Relaxed structures: BiSb3Te6

Biaxial strain was applied to BiSb3Te6 in the (100) plane. Positive strain is tensile. Indices refer to the conventional cell of the ordered crystal (Cm). On the hexagonal axes of the simpler crystal in which Sb and Bi aren't told apart, (100) is of the type {0001}. The atoms and the rest of the lattice relaxed, so that the only stress is the imposed one.

BiSb3Te6 (Cm), -2.4% biaxial strain in the (100) plane, relaxed in PBE+D3(BJ) (VASP):
{"group": "Cm", "cell": {"a": 20.633, "b": 4.197, "c": 7.278, "beta": 96.71}, "sites": [["Bi", "2a", 0.4027, 0.5, 0.3005], ["Sb", "2a", 0.0968, 0.5, 0.199], ["Sb", "2a", 0.1005, 0, 0.6997], ["Sb", "2a", 0.4005, 0, 0.8013], ["Te", "2a", 0.0009, 0, 0.9954], ["Te", "2a", 0.0025, 0.5, 0.5056], ["Te", "2a", 0.1838, 0, 0.3919], ["Te", "2a", 0.1839, 0.5, 0.897], ["Te", "2a", 0.3138, 0, 0.0984], ["Te", "2a", 0.3145, 0.5, 0.6112]]}

BiSb3Te6 (Cm), -1.2% biaxial strain in the (100) plane, relaxed in PBE+D3(BJ) (VASP):
{"group": "Cm", "cell": {"a": 20.383, "b": 4.248, "c": 7.367, "beta": 96.88}, "sites": [["Bi", "2a", 0.4024, 0.5, 0.3003], ["Sb", "2a", 0.0971, 0.5, 0.1992], ["Sb", "2a", 0.1004, 0, 0.6997], ["Sb", "2a", 0.4006, 0, 0.8013], ["Te", "2a", 0.0009, 0, 0.9959], ["Te", "2a", 0.0024, 0.5, 0.5051], ["Te", "2a", 0.1837, 0.5, 0.8966], ["Te", "2a", 0.184, 0, 0.3924], ["Te", "2a", 0.3138, 0, 0.0979], ["Te", "2a", 0.3147, 0.5, 0.6117]]}

BiSb3Te6 (Cm), +1.2% biaxial strain in the (100) plane, relaxed in PBE+D3(BJ) (VASP):
{"group": "Cm", "cell": {"a": 19.864, "b": 4.352, "c": 7.546, "beta": 97.23}, "sites": [["Bi", "2a", 0.4017, 0.5, 0.2999], ["Sb", "2a", 0.0979, 0.5, 0.1997], ["Sb", "2a", 0.1006, 0, 0.6997], ["Sb", "2a", 0.4004, 0, 0.8013], ["Te", "2a", 0.0011, 0, 0.9968], ["Te", "2a", 0.0022, 0.5, 0.5042], ["Te", "2a", 0.1839, 0.5, 0.8961], ["Te", "2a", 0.1847, 0, 0.3933], ["Te", "2a", 0.3132, 0, 0.097], ["Te", "2a", 0.3143, 0.5, 0.6121]]}

BiSb3Te6 (Cm), +2.4% biaxial strain in the (100) plane, relaxed in PBE+D3(BJ) (VASP):
{"group": "Cm", "cell": {"a": 19.613, "b": 4.403, "c": 7.636, "beta": 97.41}, "sites": [["Bi", "2a", 0.4016, 0.5, 0.2997], ["Sb", "2a", 0.098, 0.5, 0.1999], ["Sb", "2a", 0.1009, 0, 0.6997], ["Sb", "2a", 0.4002, 0, 0.8014], ["Te", "2a", 0.001, 0, 0.9972], ["Te", "2a", 0.0022, 0.5, 0.5037], ["Te", "2a", 0.1839, 0.5, 0.8958], ["Te", "2a", 0.1848, 0, 0.3936], ["Te", "2a", 0.3132, 0, 0.0967], ["Te", "2a", 0.3142, 0.5, 0.6123]]}

BiSb3Te6 (Cm), +2.4% biaxial strain in the (100) plane, other dimensions held, relaxed in PBE+D3(BJ) (VASP):
{"group": "Cm", "cell": {"a": 20.127, "b": 4.403, "c": 7.636, "beta": 97.22}, "sites": [["Bi", "2a", 0.4028, 0.5, 0.3001], ["Sb", "2a", 0.0967, 0.5, 0.1993], ["Sb", "2a", 0.0997, 0, 0.6993], ["Sb", "2a", 0.4014, 0, 0.8021], ["Te", "2a", 0.0011, 0, 0.9974], ["Te", "2a", 0.0021, 0.5, 0.5034], ["Te", "2a", 0.1813, 0.5, 0.8949], ["Te", "2a", 0.1818, 0, 0.3925], ["Te", "2a", 0.316, 0, 0.0973], ["Te", "2a", 0.3172, 0.5, 0.6137]]}
